Hexagonal VAsI from first principles

This crystal was derived from MoAsCl (P-6m2; itself made from MoS2 by substitution) by replacing Cl by I, then replacing Mo by V.

The geometry is from rev-vdW-DF2 (VASP, 500 eV cutoff) under symmetry constraints.

Computing times, on virtual CPUs of a shared server
Method | k-points | One run
rev-vdW-DF2 (VASP) | 13×13×3 | 3.9 min on 8 CPUs
One run is the wall time to compute the 6-atom cell from scratch, at fixed geometry with those k-points, plus any analysis of its bands, orbitals and charges, which differs between methods.

The density of states is a broadened average over interpolated bands, and can be 20% or more from the value at the Fermi level itself. The formation energy's elemental references include the I2 molecule. The spins were started parallel, and another order may lie lower.

{"space_group": "P-6m2 (No. 187)", "abc_angstrom": [3.798, 3.798, 12.721], "angles": [90, 90, 120], "sites": [["I", "2h", 0.3333, 0.6667, 0.1422], ["As", "2i", 0.6667, 0.3333, 0.4022], ["V", "1e", 0.6667, 0.3333, 0], ["V", "1d", 0.3333, 0.6667, 0.5]]}

Formation energy (eV/atom): rev-vdW-DF2 gives −0.214
Spin moment per atom (μB): rev-vdW-DF2 gives 0.67
Volume per atom (Å³): rev-vdW-DF2 gives 26.49
Density of states at E_F (states/eV per atom): rev-vdW-DF2 gives 0.70

It has no band gap in rev-vdW-DF2, and the states at the Fermi level are mainly V d.